Relaxed structures: Mg3Zn5O8

Biaxial strain was applied to Mg3Zn5O8 in the (001) plane. Positive strain is tensile. Indices refer to the conventional cell of the ordered crystal (Pm). On the tetragonal axes of the simpler crystal in which Mg and Zn aren't told apart, (001) is of the type {100}. The atoms and the rest of the lattice relaxed, so that the only stress is the imposed one.

Mg3Zn5O8 (Pm), -1% biaxial strain in the (001) plane, relaxed in PBE (VASP):
{"group": "Pm", "cell": {"a": 5.527, "b": 6.514, "c": 5.678, "beta": 90.1}, "sites": [["Mg", "1b", 0.324, 0.5, 0.6768], ["Mg", "2c", 0.1812, 0.25, 0.1805], ["O", "1a", 0.3116, 0, 0.3237], ["O", "1a", 0.6882, 0, 0.6794], ["O", "1b", 0.3101, 0.5, 0.3256], ["O", "1b", 0.6862, 0.5, 0.6801], ["O", "2c", 0.1924, 0.2531, 0.8279], ["O", "2c", 0.8182, 0.2501, 0.1808], ["Zn", "1a", 0.3168, 0, 0.6818], ["Zn", "1a", 0.6782, 0, 0.3202], ["Zn", "1b", 0.6779, 0.5, 0.3192], ["Zn", "2c", 0.8236, 0.25, 0.8205]]}

Mg3Zn5O8 (Pm), +1% biaxial strain in the (001) plane, relaxed in PBE (VASP):
{"group": "Pm", "cell": {"a": 5.527, "b": 6.645, "c": 5.638, "beta": 90.08}, "sites": [["Mg", "1a", 0.321, 0, 0.6754], ["Mg", "2c", 0.8174, 0.2502, 0.8188], ["O", "1a", 0.3103, 0, 0.3193], ["O", "1a", 0.6835, 0, 0.6836], ["O", "1b", 0.311, 0.5, 0.3177], ["O", "1b", 0.6855, 0.5, 0.6823], ["O", "2c", 0.1815, 0.2471, 0.8139], ["O", "2c", 0.8096, 0.2499, 0.1762], ["Zn", "1a", 0.6836, 0, 0.3214], ["Zn", "1b", 0.3158, 0.5, 0.6829], ["Zn", "1b", 0.6824, 0.5, 0.3217], ["Zn", "2c", 0.1819, 0.25, 0.177]]}

Mg3Zn5O8 (Pm), +2% biaxial strain in the (001) plane, relaxed in PBE (VASP):
{"group": "Pm", "cell": {"a": 5.446, "b": 6.711, "c": 5.694, "beta": 90.07}, "sites": [["Mg", "1a", 0.3191, 0, 0.6748], ["Mg", "2c", 0.8157, 0.2503, 0.8191], ["O", "1a", 0.3055, 0, 0.3215], ["O", "1a", 0.6881, 0, 0.6809], ["O", "1b", 0.3062, 0.5, 0.3202], ["O", "1b", 0.6901, 0.5, 0.6796], ["O", "2c", 0.1862, 0.2472, 0.8167], ["O", "2c", 0.8049, 0.2499, 0.1739], ["Zn", "1a", 0.6855, 0, 0.3214], ["Zn", "1b", 0.314, 0.5, 0.6825], ["Zn", "1b", 0.6844, 0.5, 0.322], ["Zn", "2c", 0.1837, 0.25, 0.1769]]}

Mg3Zn5O8 (Pm), +2% biaxial strain in the (001) plane, other dimensions held, relaxed in PBE (VASP):
{"group": "Pm", "cell": {"a": 5.605, "b": 6.711, "c": 5.694, "beta": 90.09}, "sites": [["Mg", "1a", 0.3215, 0, 0.6755], ["Mg", "2c", 0.818, 0.2502, 0.8187], ["O", "1a", 0.3113, 0, 0.3188], ["O", "1a", 0.6825, 0, 0.6835], ["O", "1b", 0.3121, 0.5, 0.3172], ["O", "1b", 0.6842, 0.5, 0.6822], ["O", "2c", 0.1806, 0.2474, 0.8139], ["O", "2c", 0.8109, 0.2499, 0.1768], ["Zn", "1a", 0.6827, 0, 0.3212], ["Zn", "1b", 0.3167, 0.5, 0.6828], ["Zn", "1b", 0.6814, 0.5, 0.3216], ["Zn", "2c", 0.1812, 0.25, 0.1772]]}
